Relaxed structures: MnCo2Al

In MnCo2Al, one Co atom in 16 was replaced by Sn or Sb. All runs used one cell of 32 atoms, in which the atoms and the lattice relaxed.

Sn substituting for Co in MnCo2Al (Fm-3m), 1 in 16, spin-polarized, relaxed in PBEsol:
{"group": "F-43m", "cell": {"a": 11.384}, "sites": [["Al", "16e", 0.1241, 0.1241, 0.3759], ["Al", "16e", 0.1332, 0.1332, 0.8668], ["Co", "4b", 0, 0, 0.5], ["Co", "4c", 0.25, 0.25, 0.25], ["Co", "4d", 0.25, 0.25, 0.75], ["Co", "24f", 0, 0, 0.2489], ["Co", "24g", 0.0006, 0.25, 0.25], ["Mn", "16e", 0.1237, 0.1237, 0.6237], ["Mn", "16e", 0.1298, 0.1298, 0.1298], ["Sn", "4a", 0, 0, 0]]}

Sn substituting for Co in MnCo2Al (Fm-3m), 1 in 16, spin-polarized, relaxed in r2SCAN:
{"group": "F-43m", "cell": {"a": 11.504}, "sites": [["Al", "16e", 0.1235, 0.1235, 0.3765], ["Al", "16e", 0.1347, 0.1347, 0.8653], ["Co", "4b", 0, 0, 0.5], ["Co", "4c", 0.25, 0.25, 0.25], ["Co", "4d", 0.25, 0.25, 0.75], ["Co", "24f", 0, 0, 0.2474], ["Co", "24g", 0.0001, 0.25, 0.25], ["Mn", "16e", 0.1237, 0.1237, 0.6237], ["Mn", "16e", 0.1322, 0.1322, 0.1322], ["Sn", "4a", 0, 0, 0]]}

Sb substituting for Co in MnCo2Al (Fm-3m), 1 in 16, spin-polarized, relaxed in PBEsol:
{"group": "F-43m", "cell": {"a": 11.394}, "sites": [["Al", "16e", 0.1241, 0.1241, 0.3759], ["Al", "16e", 0.1341, 0.1341, 0.8659], ["Co", "4b", 0, 0, 0.5], ["Co", "4c", 0.25, 0.25, 0.25], ["Co", "4d", 0.25, 0.25, 0.75], ["Co", "24f", 0, 0, 0.2484], ["Co", "24g", 0.0006, 0.25, 0.25], ["Mn", "16e", 0.1236, 0.1236, 0.6236], ["Mn", "16e", 0.1296, 0.1296, 0.1296], ["Sb", "4a", 0, 0, 0]]}

Sb substituting for Co in MnCo2Al (Fm-3m), 1 in 16, spin-polarized, relaxed in r2SCAN:
{"group": "F-43m", "cell": {"a": 11.522}, "sites": [["Al", "16e", 0.1235, 0.1235, 0.3765], ["Al", "16e", 0.1356, 0.1356, 0.8644], ["Co", "4b", 0, 0, 0.5], ["Co", "4c", 0.25, 0.25, 0.25], ["Co", "4d", 0.25, 0.25, 0.75], ["Co", "24f", 0, 0, 0.2473], ["Co", "24g", 0.0001, 0.25, 0.75], ["Mn", "16e", 0.1235, 0.1235, 0.6235], ["Mn", "16e", 0.1324, 0.1324, 0.1324], ["Sb", "4a", 0, 0, 0]]}
